Relaxed structures: Cu15Al4

The amount of Li in Cu15Al4 was varied, by putting it in place of one Cu atom (site 5 of 6) in cells of 38 and 19 atoms. In each cell the atoms and the lattice relaxed.

Cu15Al4 (P4/mmm), relaxed in r2SCAN:
{"group": "P4/mmm", "cell": {"a": 3.623, "c": 17.813}, "sites": [["Al", "2g", 0, 0, 0.1905], ["Al", "2g", 0, 0, 0.3969], ["Cu", "1c", 0.5, 0.5, 0], ["Cu", "2e", 0, 0.5, 0.5], ["Cu", "2h", 0.5, 0.5, 0.1905], ["Cu", "2h", 0.5, 0.5, 0.3966], ["Cu", "4i", 0, 0.5, 0.0894], ["Cu", "4i", 0, 0.5, 0.2935]]}

Cu15Al4 (P4/mmm), relaxed in PBE:
{"group": "P4/mmm", "cell": {"a": 3.667, "c": 18.077}, "sites": [["Al", "2g", 0, 0, 0.191], ["Al", "2g", 0, 0, 0.3971], ["Cu", "1c", 0.5, 0.5, 0], ["Cu", "2e", 0, 0.5, 0.5], ["Cu", "2h", 0.5, 0.5, 0.1912], ["Cu", "2h", 0.5, 0.5, 0.3968], ["Cu", "4i", 0, 0.5, 0.0902], ["Cu", "4i", 0, 0.5, 0.2939]]}

Li substituting for Cu (site 5 of 6) in Cu15Al4 (P4/mmm), 3.33% Li, relaxed in r2SCAN:
38
Lattice="-3.6479 3.6268 0 -3.6479 -3.6268 0 3.6479 0 17.7202" pbc="T T T"
Cu -1.824 0 1.536
Cu -3.648 -1.813 1.563
Cu -5.472 0 1.626
Cu -3.648 1.813 1.563
Cu -1.824 -1.829 3.37
Al -3.599 0 3.357
Al -0.049 0 3.357
Cu -1.824 1.829 3.37
Cu -3.648 -1.813 5.211
Li -5.472 0 5.213
Cu -1.824 0 5.209
Cu -3.648 1.813 5.211
Cu -1.824 -1.832 7.051
Al -3.604 0 7.067
Al -0.044 0 7.067
Cu -1.824 1.832 7.051
Cu -5.472 0 8.85
Cu 0 -1.813 8.886
Cu -1.824 0 8.895
Cu 0 1.813 8.886
Cu -1.824 -1.819 10.701
Al -3.653 0 10.694
Al 0.005 0 10.694
Cu -1.824 1.819 10.701
Cu 0 -1.813 12.515
Cu -1.824 0 12.512
Cu 1.824 0 12.517
Cu 0 1.813 12.515
Cu -1.824 -1.816 14.33
Al -3.653 0 14.331
Al 0.005 0 14.331
Cu -1.824 1.816 14.33
Cu 0 -1.813 16.123
Cu -1.824 0 16.094
Cu 1.824 0 16.142
Cu 0 1.813 16.123
Cu -1.824 -1.778 17.706
Cu -1.824 1.778 17.706

Li substituting for Cu (site 5 of 6) in Cu15Al4 (P4/mmm), 3.33% Li, relaxed in PBE:
38
Lattice="-3.6944 3.6699 0 -3.6944 -3.6699 0 3.6944 0 17.9649" pbc="T T T"
Cu -3.694 -1.835 1.598
Cu -1.847 0 1.574
Cu -3.694 1.835 1.598
Cu -5.542 0 1.663
Cu -1.847 -1.852 3.432
Al -3.647 0 3.412
Al -0.048 0 3.412
Cu -1.847 1.852 3.432
Cu -3.694 -1.835 5.291
Li -5.542 0 5.292
Cu -1.847 0 5.288
Cu -3.694 1.835 5.291
Cu -1.847 -1.856 7.148
Cu -1.847 1.856 7.148
Al -3.651 0 7.167
Al -0.044 0 7.167
Cu 0 -1.835 9.008
Cu -5.542 0 8.971
Cu -1.847 0 9.014
Cu 0 1.835 9.008
Cu -1.847 -1.841 10.844
Al -3.699 0 10.838
Al 0.004 0 10.838
Cu -1.847 1.841 10.844
Cu 0 -1.835 12.68
Cu -1.847 0 12.677
Cu 1.847 0 12.682
Cu 0 1.835 12.68
Cu -1.847 -1.839 14.516
Al -3.699 0 14.522
Al 0.005 0 14.522
Cu -1.847 1.839 14.516
Cu 0 -1.835 16.334
Cu -1.847 0 16.303
Cu 0 1.835 16.334
Cu 1.847 0 16.352
Cu -1.847 -1.799 17.952
Cu -1.847 1.799 17.952

Li substituting for Cu (site 5 of 6) in Cu15Al4 (P4/mmm), 6.67% Li, relaxed in r2SCAN:
19
Lattice="3.6398 0 0 0 3.5922 0 0 0 17.9831" pbc="T T T"
Cu 1.82 0 1.596
Cu 0 1.796 1.558
Al 0 0 3.382
Cu 1.82 1.796 3.395
Li 1.82 0 5.285
Cu 0 1.796 5.28
Al 0 0 7.186
Cu 1.82 1.796 7.172
Cu 1.82 0 9.01
Cu 0 1.796 9.04
Al 0 0 10.866
Cu 1.82 1.796 10.868
Cu 1.82 0 12.713
Cu 0 1.796 12.709
Al 0 0 14.549
Cu 1.82 1.796 14.547
Cu 1.82 0 16.352
Cu 0 1.796 16.364
Cu 1.82 1.796 17.958

Li substituting for Cu (site 5 of 6) in Cu15Al4 (P4/mmm), 6.67% Li, relaxed in PBE:
19
Lattice="3.6925 0 0 0 3.6279 0 0 0 18.2298" pbc="T T T"
Cu 1.846 0 1.638
Cu 0 1.814 1.592
Al 0 0 3.439
Cu 1.846 1.814 3.463
Li 1.846 0 5.364
Cu 0 1.814 5.361
Al 0 0 7.286
Cu 1.846 1.814 7.266
Cu 1.846 0 9.129
Cu 0 1.814 9.163
Al 0 0 11.008
Cu 1.846 1.814 11.012
Cu 1.846 0 12.879
Cu 0 1.814 12.874
Al 0 0 14.741
Cu 1.846 1.814 14.733
Cu 1.846 0 16.561
Cu 0 1.814 16.58
Cu 1.846 1.814 18.207
